Relaxed structures: GeSi4

In GeSi4, every Ge atom was replaced by C or Sn. Each began in the structure of GeSi4, and the atoms and the lattice relaxed within its symmetry.

GeSi4 (I-4m2), relaxed in LDA (VASP):
{"group": "I-4m2", "cell": {"a": 3.86, "c": 27.269}, "sites": [["Ge", "4e", 0, 0, 0.1004], ["Si", "2b", 0, 0, 0.5], ["Si", "2d", 0, 0.5, 0.75], ["Si", "4e", 0, 0, 0.2993], ["Si", "4f", 0, 0.5, 0.1517], ["Si", "4f", 0, 0.5, 0.5491]]}

CSi4 (I-4m2), relaxed in LDA (VASP):
{"group": "I-4m2", "cell": {"a": 3.49, "c": 25.334}, "sites": [["C", "4e", 0, 0, 0.0964], ["Si", "2b", 0, 0, 0.5], ["Si", "2d", 0, 0.5, 0.75], ["Si", "4e", 0, 0, 0.3069], ["Si", "4f", 0, 0.5, 0.1351], ["Si", "4f", 0, 0.5, 0.5575]]}

CSi4 (I-4m2), relaxed in HISS (our DFT code):
{"group": "I-4m2", "cell": {"a": 3.498, "c": 25.344}, "sites": [["C", "4e", 0, 0, 0.4033], ["Si", "2a", 0, 0, 0], ["Si", "2c", 0, 0.5, 0.25], ["Si", "4e", 0, 0, 0.1934], ["Si", "4f", 0, 0.5, 0.0572], ["Si", "4f", 0, 0.5, 0.6361]]}

CSi4 (I-4m2), relaxed in HSE06 (our DFT code):
{"group": "I-4m2", "cell": {"a": 3.511, "c": 25.425}, "sites": [["C", "4e", 0, 0, 0.0967], ["Si", "2b", 0, 0, 0.5], ["Si", "2d", 0, 0.5, 0.75], ["Si", "4e", 0, 0, 0.3066], ["Si", "4f", 0, 0.5, 0.1359], ["Si", "4f", 0, 0.5, 0.5572]]}

SnSi4 (I-4m2), relaxed in LDA (VASP):
{"group": "I-4m2", "cell": {"a": 3.974, "c": 28.302}, "sites": [["Si", "2b", 0, 0, 0.5], ["Si", "2d", 0, 0.5, 0.75], ["Si", "4e", 0, 0, 0.2963], ["Si", "4f", 0, 0.5, 0.158], ["Si", "4f", 0, 0.5, 0.5457], ["Sn", "4e", 0, 0, 0.1019]]}

SnSi4 (I-4m2), relaxed in HISS (our DFT code):
{"group": "I-4m2", "cell": {"a": 3.977, "c": 28.331}, "sites": [["Si", "2b", 0, 0, 0.5], ["Si", "2d", 0, 0.5, 0.75], ["Si", "4e", 0, 0, 0.2966], ["Si", "4f", 0, 0.5, 0.1574], ["Si", "4f", 0, 0.5, 0.546], ["Sn", "4e", 0, 0, 0.1017]]}

SnSi4 (I-4m2), relaxed in HSE06 (our DFT code):
{"group": "I-4m2", "cell": {"a": 3.992, "c": 28.449}, "sites": [["Si", "2a", 0, 0, 0], ["Si", "2c", 0, 0.5, 0.25], ["Si", "4e", 0, 0, 0.2035], ["Si", "4f", 0, 0.5, 0.0459], ["Si", "4f", 0, 0.5, 0.6576], ["Sn", "4e", 0, 0, 0.3982]]}

SnSi4 (I-4m2), held on the lattice of GeSi4, relaxed in LDA (VASP):
{"group": "I-4m2", "cell": {"a": 3.864, "c": 27.223}, "sites": [["Si", "2b", 0, 0, 0.5], ["Si", "2d", 0, 0.5, 0.75], ["Si", "4e", 0, 0, 0.2961], ["Si", "4f", 0, 0.5, 0.1586], ["Si", "4f", 0, 0.5, 0.5454], ["Sn", "4e", 0, 0, 0.102]]}

SnSi4 (I-4m2), held on the lattice of GeSi4, relaxed in HISS (our DFT code):
{"group": "I-4m2", "cell": {"a": 3.864, "c": 27.268}, "sites": [["Si", "2b", 0, 0, 0.5], ["Si", "2d", 0, 0.5, 0.75], ["Si", "4e", 0, 0, 0.2965], ["Si", "4f", 0, 0.5, 0.1578], ["Si", "4f", 0, 0.5, 0.5458], ["Sn", "4e", 0, 0, 0.1018]]}

SnSi4 (I-4m2), held on the lattice of GeSi4, relaxed in HSE06 (our DFT code):
{"group": "I-4m2", "cell": {"a": 3.88, "c": 27.374}, "sites": [["Si", "2b", 0, 0, 0.5], ["Si", "2d", 0, 0.5, 0.75], ["Si", "4e", 0, 0, 0.2964], ["Si", "4f", 0, 0.5, 0.158], ["Si", "4f", 0, 0.5, 0.5457], ["Sn", "4e", 0, 0, 0.1018]]}
